Relaxed structures: ZrTi3N4

Biaxial strain was applied to ZrTi3N4 in the (001) plane. Positive strain is tensile. Indices refer to the conventional cell of the ordered crystal (Cmmm). On the cubic axes of the simpler crystal in which Ti and Zr aren't told apart, (001) is of the type {110}. The atoms and the rest of the lattice relaxed, so that the only stress is the imposed one.

ZrTi3N4 (Cmmm), -1.6% biaxial strain in the (001) plane, relaxed in r2SCAN (VASP):
{"group": "Cmmm", "cell": {"a": 6.036, "b": 8.532, "c": 3.104}, "sites": [["N", "4g", 0.2387, 0, 0], ["N", "4j", 0, 0.2435, 0.5], ["Ti", "2d", 0, 0, 0.5], ["Ti", "4e", 0.25, 0.25, 0], ["Zr", "2c", 0, 0.5, 0.5]]}

ZrTi3N4 (Cmmm), -1.6% biaxial strain in the (001) plane, relaxed in PBE (VASP):
{"group": "Cmmm", "cell": {"a": 6.048, "b": 8.55, "c": 3.111}, "sites": [["N", "4g", 0.2386, 0, 0], ["N", "4j", 0, 0.2436, 0.5], ["Ti", "2d", 0, 0, 0.5], ["Ti", "4e", 0.25, 0.25, 0], ["Zr", "2c", 0, 0.5, 0.5]]}

ZrTi3N4 (Cmmm), -0.8% biaxial strain in the (001) plane, relaxed in r2SCAN (VASP):
{"group": "Cmmm", "cell": {"a": 6.085, "b": 8.601, "c": 3.087}, "sites": [["N", "4g", 0.2385, 0, 0], ["N", "4j", 0, 0.2438, 0.5], ["Ti", "2d", 0, 0, 0.5], ["Ti", "4e", 0.25, 0.25, 0], ["Zr", "2c", 0, 0.5, 0.5]]}

ZrTi3N4 (Cmmm), -0.8% biaxial strain in the (001) plane, relaxed in PBE (VASP):
{"group": "Cmmm", "cell": {"a": 6.097, "b": 8.619, "c": 3.094}, "sites": [["N", "4g", 0.2385, 0, 0], ["N", "4j", 0, 0.2439, 0.5], ["Ti", "2d", 0, 0, 0.5], ["Ti", "4e", 0.25, 0.25, 0], ["Zr", "2c", 0, 0.5, 0.5]]}

ZrTi3N4 (Cmmm), +0.8% biaxial strain in the (001) plane, relaxed in r2SCAN (VASP):
{"group": "Cmmm", "cell": {"a": 6.183, "b": 8.74, "c": 3.055}, "sites": [["N", "4g", 0.2381, 0, 0], ["N", "4j", 0, 0.2445, 0.5], ["Ti", "2d", 0, 0, 0.5], ["Ti", "4e", 0.25, 0.25, 0], ["Zr", "2c", 0, 0.5, 0.5]]}

ZrTi3N4 (Cmmm), +0.8% biaxial strain in the (001) plane, relaxed in PBE (VASP):
{"group": "Cmmm", "cell": {"a": 6.196, "b": 8.758, "c": 3.063}, "sites": [["N", "4g", 0.2381, 0, 0], ["N", "4j", 0, 0.2445, 0.5], ["Ti", "2d", 0, 0, 0.5], ["Ti", "4e", 0.25, 0.25, 0], ["Zr", "2c", 0, 0.5, 0.5]]}

ZrTi3N4 (Cmmm), +1.6% biaxial strain in the (001) plane, relaxed in r2SCAN (VASP):
{"group": "Cmmm", "cell": {"a": 6.232, "b": 8.81, "c": 3.041}, "sites": [["N", "4g", 0.2379, 0, 0], ["N", "4j", 0, 0.2448, 0.5], ["Ti", "2d", 0, 0, 0.5], ["Ti", "4e", 0.25, 0.25, 0], ["Zr", "2c", 0, 0.5, 0.5]]}

ZrTi3N4 (Cmmm), +1.6% biaxial strain in the (001) plane, relaxed in PBE (VASP):
{"group": "Cmmm", "cell": {"a": 6.245, "b": 8.828, "c": 3.048}, "sites": [["N", "4g", 0.2379, 0, 0], ["N", "4j", 0, 0.2448, 0.5], ["Ti", "2d", 0, 0, 0.5], ["Ti", "4e", 0.25, 0.25, 0], ["Zr", "2c", 0, 0.5, 0.5]]}

ZrTi3N4 (Cmmm), +1.6% biaxial strain in the (001) plane, other dimensions held, relaxed in r2SCAN (VASP):
{"group": "Cmmm", "cell": {"a": 6.232, "b": 8.81, "c": 3.071}, "sites": [["N", "4g", 0.2385, 0, 0], ["N", "4j", 0, 0.2448, 0.5], ["Ti", "2d", 0, 0, 0.5], ["Ti", "4e", 0.25, 0.25, 0], ["Zr", "2c", 0, 0.5, 0.5]]}

ZrTi3N4 (Cmmm), +1.6% biaxial strain in the (001) plane, other dimensions held, relaxed in PBE (VASP):
{"group": "Cmmm", "cell": {"a": 6.245, "b": 8.828, "c": 3.078}, "sites": [["N", "4g", 0.2385, 0, 0], ["N", "4j", 0, 0.2447, 0.5], ["Ti", "2d", 0, 0, 0.5], ["Ti", "4e", 0.25, 0.25, 0], ["Zr", "2c", 0, 0.5, 0.5]]}
